Crystal record: Mg4RuCu3 (P4/mmm)

This crystal was derived from Mg4IrCu3 (P4/mmm) by replacing Ir by Ru.

How was it computed?
Structure relaxed by r2SCAN in our DFT code. Relaxed separately: the hybrid HSE06 (our DFT code), PBEsol (our DFT code) and the machine-learned potential SevenNet-0.

Computing times, on virtual CPUs of a shared AMD EPYC server
Method | k-points | One run
r2SCAN (our DFT code) | 8×8×6 | 65 s on 1 CPU
PBEsol (our DFT code) | 8×8×6 | 37 s on 1 CPU
LAK (VASP) | 8×8×6 | not given
r2SCAN-L (VASP) | 8×8×6 | not given
HSE06 (our DFT code) | 7×7×5 | 49 s on 4 CPUs
SevenNet-0 | n/a | under 1 s on 1 CPU
PBEsol+DMFT (w2dynamics) | 10×10×6 | not given
One run is the wall time to compute the 8-atom cell from scratch, at fixed geometry with those k-points, plus any analysis of its bands, orbitals and charges, which differs between methods. DMFT's k-points and times are for primitive cells, which can have fewer atoms, and one run covers its bands and all the iterations of its loop.

HSE06 tends to make a metal's bands too wide and its moments too large, so a GGA is often nearer to measurement. The density of states is a broadened average over interpolated bands, and can be 20% or more from the value at the Fermi level itself.

Where are the atoms?
Tetragonal, P4/mmm (No. 123), with a = 4.414 Å, c = 6.162 Å
Mg 4i (0, 1/2, 0.247)
Cu 1b (0, 0, 1/2), 1c (1/2, 1/2, 0), 1d (1/2, 1/2, 1/2)
Ru 1a (0, 0, 0)

What does the calculation predict?
Property | Method and value
Formation energy (eV/atom) | r2SCAN gives −0.029, HSE06 gives −0.076, PBEsol gives −0.003, SevenNet-0 gives −0.082
Volume per atom (Å³) | r2SCAN gives 15.01, HSE06 gives 15.33, PBEsol gives 14.88, SevenNet-0 gives 15.42
Bulk modulus (GPa) | r2SCAN gives 89, HSE06 gives 81, PBEsol gives 89, SevenNet-0 gives 88
Density of states at E_F (states/eV per atom) | r2SCAN gives 0.33, HSE06 gives 0.30, PBEsol gives 0.37
Shear modulus (GPa) | r2SCAN gives 43, PBEsol gives 39, SevenNet-0 gives 26
Debye temperature from elasticity (K) | r2SCAN gives 382, PBEsol gives 364, SevenNet-0 gives 298
Highest phonon at Γ (cm⁻¹) | HSE06 gives 301, PBEsol gives 314, SevenNet-0 gives 296

It has no band gap in r2SCAN. It has none in HSE06 either. Dynamical mean-field theory (PBEsol+DMFT in w2dynamics; U = 4.7 eV and J = 0.62 eV on Ru d) describes the paramagnet at 600 K. Such results depend on U and J. The paramagnet is a Fermi liquid. It has a mass enhancement of 1.1 and no large unscreened d moment.

What is known of its stability?
At 0 K, PBEsol finds no imaginary vibration at the zone centre.